Computed properties of GaTaN2O (Cm)

GaTaN2O was modelled from GaVN2O (Cm; itself made from Si2N2O by substitution) by replacing V by Ta.

How was it computed?
VASP relaxed the cell in PBEsol, with PBE PAW potentials (N, O, Ga_d, Ta_pv), a 520 eV cutoff, Gaussian smearing of 0.02 eV. That geometry also served for mBJ (VASP). A copy was also relaxed with the machine-learned potential PET-OMat-S.

Computing times, on virtual CPUs of a shared server
Method | k-points | One run
PBEsol (VASP) | 6×6×5 | 4.3 min on 1 CPU
mBJ (VASP) | 6×6×5 | 4.5 min on 4 CPUs
PET-OMat-S | n/a | under 1 s on 1 CPU
One run is the wall time to compute the 10-atom cell from scratch, at fixed geometry with those k-points, plus any analysis of its bands, orbitals and charges, which differs between methods.

An atom moved by 1.1 Å as the cell relaxed, so its bonds may not be those that it was built with. In PBEsol, the conduction edge lies off the points of symmetry and was only roughly located, which at times puts the electron mass 10% or more off.

Where are the atoms?
The crystal is monoclinic (Cm). Its primitive cell in extended XYZ format, in Å:
10
Lattice="-2.7131 -5.106 0.1869 -2.7131 5.106 0.1869 0.327 0 -5.3489" pbc="T T T"
N -3.307 -3.009 -1.841
N -2.33 2.26 -4.738
N -2.33 -2.26 -4.738
N -3.307 3.009 -1.841
O -0.105 0 -4.374
O -3.927 0 -1.067
Ta -4.274 -1.834 -0.666
Ta -4.274 1.834 -0.666
Ga -0.737 1.616 -3.848
Ga -0.737 -1.616 -3.848

What does the calculation predict?
Band gap (eV): PBEsol gives 2.12, mBJ gives 3.33
Formation energy (eV/atom): PBEsol gives −1.221
Volume per atom (Å³): PBEsol gives 14.76, PET-OMat-S gives 15.00
Bulk modulus (GPa): PET-OMat-S gives 46
Harmonic-mean electron mass (m_e): PBEsol gives 1.021

In PBEsol the gap is indirect; the valence edge is mainly N p; the conduction edge is mainly Ta d.

What is known of its stability?
At 0 K, PET-OMat-S finds no imaginary vibration in a supercell of 80 atoms.